Relaxed structures: MnNiO3

One point defect at a time was put into MnNiO3: Mn vacancy; O interstitial. The perfect cell has 40 atoms. Its lattice was held, and the atoms relaxed.

MnNiO3 (R-3), spin-polarized, relaxed in r2SCAN:
{"group": "R-3", "cell": {"a": 4.88, "c": 13.518}, "sites": [["Mn", "6c", 0, 0, 0.1556], ["Ni", "6c", 0, 0, 0.355], ["O", "18f", 0.017, 0.3147, 0.7549]]}

A neutral Mn vacancy in MnNiO3 (R-3), 40-atom cell, spin-polarized, relaxed in r2SCAN:
{"group": "R3", "cell": {"a": 9.761, "c": 13.518}, "sites": [["Mn", "3a", 0, 0, 0.8466], ["Mn", "9b", 0.0033, 0.5035, 0.1555], ["Mn", "9b", 0.0114, 0.5021, 0.8458], ["Ni", "3a", 0, 0, 0.3326], ["Ni", "3a", 0, 0, 0.6442], ["Ni", "9b", 0.1623, 0.8287, 0.6891], ["Ni", "9b", 0.1641, 0.334, 0.9858], ["O", "9b", 0.0047, 0.6783, 0.5773], ["O", "9b", 0.0117, 0.1862, 0.579], ["O", "9b", 0.0134, 0.3379, 0.0892], ["O", "9b", 0.031, 0.836, 0.0774], ["O", "9b", 0.1578, 0.1476, 0.756], ["O", "9b", 0.1641, 0.6777, 0.0871], ["O", "9b", 0.1657, 0.0006, 0.2516], ["O", "9b", 0.1735, 0.4896, 0.5804]]}

A neutral Mn vacancy in MnNiO3 (R-3), 40-atom cell, spin-polarized, relaxed in PBE:
{"group": "R3", "cell": {"a": 9.817, "c": 13.585}, "sites": [["Mn", "3a", 0, 0, 0.8483], ["Mn", "9b", 0.004, 0.5034, 0.1536], ["Mn", "9b", 0.0144, 0.5043, 0.8472], ["Ni", "3a", 0, 0, 0.3351], ["Ni", "3a", 0, 0, 0.6437], ["Ni", "9b", 0.0008, 0.5058, 0.3554], ["Ni", "9b", 0.1642, 0.3344, 0.986], ["O", "9b", 0, 0.1648, 0.2509], ["O", "9b", 0.0043, 0.6781, 0.5772], ["O", "9b", 0.0108, 0.1856, 0.5788], ["O", "9b", 0.0121, 0.336, 0.0889], ["O", "9b", 0.0291, 0.8331, 0.0781], ["O", "9b", 0.1579, 0.1482, 0.7555], ["O", "9b", 0.1639, 0.6757, 0.087], ["O", "9b", 0.1741, 0.4893, 0.5809]]}

A neutral O interstitial in MnNiO3 (R-3), 40-atom cell, spin-polarized, relaxed in r2SCAN:
41
Lattice="0 -5.6355 -4.5061 -4.8805 2.8177 -4.5061 4.8805 2.8177 -4.5061" pbc="T T T"
Mn 0.016 -0.043 -11.467
O -1.636 -0.457 -10.589
O 0.692 -1.303 -10.204
O 0.784 1.245 -10.195
O -1.678 0.657 -9.712
Ni 2.437 -1.362 -9.297
Ni 0.005 2.836 -9.316
Ni -2.493 -1.554 -9.244
Ni 0.022 0.062 -8.657
O 1.573 -2.574 -7.853
O -0.646 4.126 -7.893
O -3.232 -2.675 -7.789
O 3.921 -1.453 -7.78
O -0.971 -1.444 -7.819
O -3.179 -0.082 -7.752
O 1.773 0.002 -7.848
O 1.487 2.775 -7.816
O -0.788 1.589 -7.741
Mn -0.01 -2.763 -6.912
Mn -2.453 1.414 -6.883
Mn 2.455 1.489 -6.904
Mn -2.461 -1.389 -6.57
Mn 2.388 -1.25 -6.601
Mn 0.007 2.829 -6.587
O 0.668 -4.119 -5.672
O -1.492 -2.715 -5.68
O 0.752 -1.471 -5.726
O -1.776 0.084 -5.667
O 3.121 0.204 -5.7
O -3.938 1.514 -5.684
O 0.953 1.523 -5.679
O -1.615 2.613 -5.662
O 3.249 2.732 -5.696
Ni -0.01 0.047 -4.776
Ni -0.014 -2.793 -4.198
Ni -2.434 1.397 -4.195
Ni 2.428 1.477 -4.199
O -0.803 -1.211 -3.309
O 1.51 -0.035 -3.292
O -0.677 1.363 -3.301
Mn 0.007 0.047 -2.091

A neutral O interstitial in MnNiO3 (R-3), 40-atom cell, spin-polarized, relaxed in PBE:
41
Lattice="0 -5.6679 -4.5284 -4.9086 2.834 -4.5284 4.9086 2.834 -4.5284" pbc="T T T"
Mn 0.014 -0.043 -11.537
O -1.677 -0.449 -10.626
O 0.695 -1.304 -10.249
O 0.79 1.266 -10.238
O -1.671 0.666 -9.742
Ni 0.01 2.86 -9.354
Ni -2.509 -1.575 -9.289
Ni 2.446 -1.37 -9.345
Ni 0.025 0.077 -8.695
O 1.585 -2.599 -7.906
O -0.973 -1.445 -7.863
O 1.776 -0.008 -7.891
O 1.499 2.801 -7.856
O -0.663 4.151 -7.932
O -3.248 -2.695 -7.831
O 3.948 -1.458 -7.826
O -3.204 -0.083 -7.794
O -0.788 1.603 -7.777
Mn -0.009 -2.777 -6.966
Mn 2.472 1.495 -6.958
Mn -2.47 1.422 -6.934
Mn -2.474 -1.396 -6.585
Mn 2.407 -1.255 -6.627
Mn 0.01 2.846 -6.598
O 0.759 -1.481 -5.753
O 0.675 -4.151 -5.694
O -1.501 -2.739 -5.706
O -1.777 0.087 -5.692
O 3.151 0.21 -5.727
O -3.963 1.516 -5.71
O 0.956 1.521 -5.704
O -1.629 2.629 -5.686
O 3.259 2.752 -5.723
Ni -0.009 0.039 -4.799
Ni -0.014 -2.815 -4.224
Ni -2.446 1.405 -4.218
Ni 2.441 1.48 -4.232
O -0.802 -1.228 -3.334
O 1.519 -0.031 -3.314
O -0.686 1.367 -3.323
Mn 0.004 0.047 -2.087
